Trigonal CoPdGe from first principles

This crystal was derived from CoPdNi (P3m1; itself made from Ni by substitution) by replacing Ni by Ge.

How was it computed?
Structure relaxed by PBE in the program VASP. Relaxed separately: the machine-learned potential MACE-MPA-0.

Computing times, on virtual CPUs of a shared server
Method | k-points | One run
PBE (VASP) | 15×15×6 | 95 s on 1 CPU
r2SCAN (VASP) | 15×15×6 | 7.7 min on 2 CPUs
MACE-MPA-0 | n/a | under 1 s on 1 CPU
One run is the wall time to compute the 3-atom cell from scratch, at fixed geometry with those k-points, plus any analysis of its bands, orbitals and charges, which differs between methods.

A machine-learned potential finds that this structure, once disturbed, distorts and gains at least 122 meV per atom. The plasma energy is the unscreened one, from the bands' slopes on the Fermi surface, which was sampled on a fine grid of its own, and not on the k-mesh. It is not the plasmon's energy, which is shifted by transitions between bands. Among metals that have been measured, Drude fits to optical data mostly come within 10% of such values for simple and noble metals. They are up to about 40% lower for transition metals and their compounds, and lower still for strongly correlated ones. The mean over directions is a root mean square. Bulk CoPdGe was computed with parallel spins. At its relaxed geometry under PBE, the lower of two antiparallel starts ends within 15 meV per magnetic atom, so the true order is left open.

Where are the atoms?
data_CoPdGe
_symmetry_space_group_name_H-M 'P3m1'
_symmetry_Int_Tables_number 156
_cell_length_a 2.868
_cell_length_b 2.868
_cell_length_c 5.919
_cell_angle_alpha 90
_cell_angle_beta 90
_cell_angle_gamma 120
loop_
_atom_site_label
_atom_site_fract_x
_atom_site_fract_y
_atom_site_fract_z
Co1 0 0 0.9792
Ge1 0.6667 0.3333 0.682
Pd1 0.3333 0.6667 0.3388

What is known of its stability?
At 0 K, MACE-MPA-0 finds it unstable, with imaginary vibration in a supercell of 12 atoms (down to 59i cm⁻¹).

What does the calculation predict?
Formation energy (eV/atom): PBE gives 0.005, MACE-MPA-0 gives 0.001
Spin moment per atom (μB): PBE gives 0.35
Volume per atom (Å³): PBE gives 14.05, MACE-MPA-0 gives 14.06
Drude plasma energy (mean over directions), in eV: PBE gives 4.37

It has no band gap in PBE, and the states at the Fermi level are mainly Co d and Pd d.